Relaxed structures: YSi2

In YSi2, every Si atom was replaced by Ge, Cd or Hg. Each began in the structure of YSi2, and the atoms and the lattice relaxed within its symmetry.

YCd2 (P6/mmm), relaxed in r2SCAN (our DFT code):
{"group": "P6/mmm", "cell": {"a": 4.887, "c": 3.53}, "sites": [["Cd", "2d", "1/3", "2/3", 0.5], ["Y", "1a", 0, 0, 0]]}

YCd2 (P6/mmm), relaxed in PBEsol (our DFT code):
{"group": "P6/mmm", "cell": {"a": 4.859, "c": 3.424}, "sites": [["Cd", "2d", "1/3", "2/3", 0.5], ["Y", "1a", 0, 0, 0]]}

YCd2 (P6/mmm), relaxed in r2SCAN-L (VASP):
{"group": "P6/mmm", "cell": {"a": 4.93, "c": 3.49}, "sites": [["Cd", "2d", "1/3", "2/3", 0.5], ["Y", "1a", 0, 0, 0]]}

YCd2 (P6/mmm), relaxed in MS2 (GPAW):
{"group": "P6/mmm", "cell": {"a": 4.851, "c": 3.494}, "sites": [["Cd", "2d", "1/3", "2/3", 0.5], ["Y", "1a", 0, 0, 0]]}

YCd2 (P6/mmm), relaxed in HSE06 (our DFT code):
{"group": "P6/mmm", "cell": {"a": 4.925, "c": 3.528}, "sites": [["Cd", "2d", "1/3", "2/3", 0.5], ["Y", "1a", 0, 0, 0]]}

YCd2 (P6/mmm), relaxed in LDA (CP2K):
{"group": "P6/mmm", "cell": {"a": 4.827, "c": 3.362}, "sites": [["Cd", "2d", "1/3", "2/3", 0.5], ["Y", "1a", 0, 0, 0]]}

YHg2 (P6/mmm), relaxed in r2SCAN-L (VASP):
{"group": "P6/mmm", "cell": {"a": 4.928, "c": 3.46}, "sites": [["Hg", "2d", "1/3", "2/3", 0.5], ["Y", "1a", 0, 0, 0]]}

YHg2 (P6/mmm), relaxed in HSE06 (our DFT code):
{"group": "P6/mmm", "cell": {"a": 4.859, "c": 3.531}, "sites": [["Hg", "2d", "1/3", "2/3", 0.5], ["Y", "1a", 0, 0, 0]]}

YGe2 (P6/mmm), held on the lattice of YSi2, relaxed in MS2 (GPAW):
{"group": "P6/mmm", "cell": {"a": 4.037, "c": 4.007}, "sites": [["Ge", "2d", "1/3", "2/3", 0.5], ["Y", "1a", 0, 0, 0]]}

YGe2 (P6/mmm), held on the lattice of YSi2, relaxed in HSE06 (our DFT code):
{"group": "P6/mmm", "cell": {"a": 4.087, "c": 3.939}, "sites": [["Ge", "2d", "1/3", "2/3", 0.5], ["Y", "1a", 0, 0, 0]]}

YGe2 (P6/mmm), held on the lattice of YSi2, relaxed in LDA (CP2K):
{"group": "P6/mmm", "cell": {"a": 4.021, "c": 3.868}, "sites": [["Ge", "2d", "1/3", "2/3", 0.5], ["Y", "1a", 0, 0, 0]]}
